Relaxed structures: Ga5AlP6

A uniaxial stress strained Ga5AlP6 along [1-100]. Positive strain is tensile. The atoms and the rest of the lattice relaxed, so that the only stress is the imposed one.

Ga5AlP6 (P3m1), -1% uniaxial strain along [1-100], relaxed in PBE (VASP):
{"group": "Cm", "cell": {"a": 6.655, "b": 3.893, "c": 19.205, "beta": 90.0}, "sites": [["Al", "2a", 0.0002, 0, 0.4998], ["Ga", "2a", 0.0001, 0, 0.8334], ["Ga", "2a", 0.0001, 0, 0.1668], ["Ga", "2a", 0.3331, 0, 0.6669], ["Ga", "2a", 0.3331, 0, 0.0001], ["Ga", "2a", 0.3332, 0, 0.3335], ["P", "2a", 0.3348, 0, 0.7913], ["P", "2a", 0.3348, 0, 0.1246], ["P", "2a", 0.3351, 0, 0.4581], ["P", "2a", 0.4984, 0.5, 0.6243], ["P", "2a", 0.4985, 0.5, 0.9579], ["P", "2a", 0.4985, 0.5, 0.2913]]}

Ga5AlP6 (P3m1), -0.5% uniaxial strain along [1-100], relaxed in PBE (VASP):
{"group": "Cm", "cell": {"a": 6.689, "b": 3.886, "c": 19.193, "beta": 90.0}, "sites": [["Al", "2a", 0.0001, 0, 0.4997], ["Ga", "2a", 0, 0, 0.8334], ["Ga", "2a", 0, 0, 0.1667], ["Ga", "2a", 0.3332, 0, 0.6668], ["Ga", "2a", 0.3333, 0, 0], ["Ga", "2a", 0.3333, 0, 0.3335], ["P", "2a", 0.334, 0, 0.7913], ["P", "2a", 0.334, 0, 0.1247], ["P", "2a", 0.3342, 0, 0.4582], ["P", "2a", 0.4992, 0.5, 0.6243], ["P", "2a", 0.4993, 0.5, 0.958], ["P", "2a", 0.4993, 0.5, 0.2914]]}

Ga5AlP6 (P3m1), +0.5% uniaxial strain along [1-100], relaxed in PBE (VASP):
{"group": "Cm", "cell": {"a": 6.756, "b": 3.875, "c": 19.169, "beta": 90.0}, "sites": [["Al", "2a", 0.0001, 0, 0.4996], ["Ga", "2a", 0, 0, 0.8332], ["Ga", "2a", 0.0001, 0, 0.1666], ["Ga", "2a", 0.1666, 0.5, 0.6667], ["Ga", "2a", 0.1666, 0.5, 0.9999], ["Ga", "2a", 0.1666, 0.5, 0.3334], ["P", "2a", 0.1674, 0.5, 0.7914], ["P", "2a", 0.1674, 0.5, 0.1248], ["P", "2a", 0.1675, 0.5, 0.4583], ["P", "2a", 0.4992, 0.5, 0.6244], ["P", "2a", 0.4992, 0.5, 0.9581], ["P", "2a", 0.4993, 0.5, 0.2915]]}

Ga5AlP6 (P3m1), +1% uniaxial strain along [1-100], relaxed in PBE (VASP):
{"group": "Cm", "cell": {"a": 6.79, "b": 3.87, "c": 19.156, "beta": 90.0}, "sites": [["Al", "2a", 0.0003, 0, 0.4996], ["Ga", "2a", 0.0001, 0, 0.8332], ["Ga", "2a", 0.0002, 0, 0.1666], ["Ga", "2a", 0.1664, 0.5, 0.6666], ["Ga", "2a", 0.1665, 0.5, 0.9999], ["Ga", "2a", 0.1665, 0.5, 0.3334], ["P", "2a", 0.168, 0.5, 0.7915], ["P", "2a", 0.1681, 0.5, 0.1249], ["P", "2a", 0.1683, 0.5, 0.4584], ["P", "2a", 0.4985, 0.5, 0.6244], ["P", "2a", 0.4985, 0.5, 0.9581], ["P", "2a", 0.4986, 0.5, 0.2915]]}

Ga5AlP6 (P3m1), +1% uniaxial strain along [1-100], other dimensions held, relaxed in PBE (VASP):
{"group": "Cm", "cell": {"a": 6.79, "b": 3.881, "c": 19.186, "beta": 90.0}, "sites": [["Al", "2a", 0.0002, 0, 0.4996], ["Ga", "2a", 0.0001, 0, 0.8332], ["Ga", "2a", 0.0001, 0, 0.1666], ["Ga", "2a", 0.1665, 0.5, 0.6666], ["Ga", "2a", 0.1665, 0.5, 0.9999], ["Ga", "2a", 0.1665, 0.5, 0.3334], ["P", "2a", 0.1677, 0.5, 0.7915], ["P", "2a", 0.1677, 0.5, 0.1249], ["P", "2a", 0.1679, 0.5, 0.4584], ["P", "2a", 0.4988, 0.5, 0.6244], ["P", "2a", 0.4989, 0.5, 0.9581], ["P", "2a", 0.4989, 0.5, 0.2916]]}
